Crystal record: Ti2BSn (P63/mmc)

Ti2BSn was modelled from Ti2CGe (P63/mmc) by replacing C by B, then replacing Ge by Sn.

VASP relaxed the cell in PBEsol, with PBE PAW potentials (B, Ti_sv, Sn_d), a 520 eV cutoff, Gaussian smearing of 0.1 eV. A copy was also relaxed with the machine-learned potential PET-MAD-S 1.6.

Computing times, on virtual CPUs of a shared server
Method | k-points | One run
PBEsol (VASP) | 14×14×3 | not given
r2SCAN (GPAW) | 14×14×3 | 5.1 min on 4 CPUs
PET-MAD-S 1.6 | n/a | under 1 s on 1 CPU
One run is the wall time to compute the 8-atom cell from scratch, at fixed geometry with those k-points, plus any analysis of its bands, orbitals and charges, which differs between methods.

The density of states is a broadened average over interpolated bands, and can be 20% or more from the value at the Fermi level itself.

Property | Method and value
Formation energy (eV/atom) | PBEsol gives −0.563, PET-MAD-S 1.6 gives −0.512
Volume per atom (Å³) | PBEsol gives 15.58, PET-MAD-S 1.6 gives 15.97
Bulk modulus (GPa) | PET-MAD-S 1.6 gives 105
Density of states at E_F (states/eV per atom) | PBEsol gives 0.35

It has no band gap in PBEsol, and the states at the Fermi level are mainly Ti d.

At 0 K, PET-MAD-S 1.6 finds no imaginary vibration in a supercell of 32 atoms.

data_Ti2BSn
_symmetry_space_group_name_H-M 'P63/mmc'
_symmetry_Int_Tables_number 194
_cell_length_a 3.223
_cell_length_b 3.223
_cell_length_c 13.852
_cell_angle_alpha 90
_cell_angle_beta 90
_cell_angle_gamma 120
loop_
_atom_site_label
_atom_site_fract_x
_atom_site_fract_y
_atom_site_fract_z
B1 0 0 0
Ti1 0.3333 0.6667 0.0839
Sn1 0.6667 0.3333 0.25